Relaxed structures: CuMnV2S7

In CuMnV2S7, every S atom was replaced by Se or Te. Each began in the structure of CuMnV2S7, and the atoms and the lattice relaxed within its symmetry.

CuMnV2Se7 (C2), held on the lattice of CuMnV2S7, spin-polarized, relaxed in PBEsol (VASP):
{"group": "C2", "cell": {"a": 6.967, "b": 10.207, "c": 6.058, "beta": 97.8}, "sites": [["Cu", "2a", 0, 0.7373, 0], ["Mn", "2a", 0, 0.1915, 0], ["Se", "2b", 0, 0.5095, 0.5], ["Se", "4c", 0.1044, 0.0002, 0.2288], ["Se", "4c", 0.2179, 0.2267, 0.7301], ["Se", "4c", 0.2371, 0.7949, 0.771], ["V", "4c", 0.1978, 0.0091, 0.6188]]}
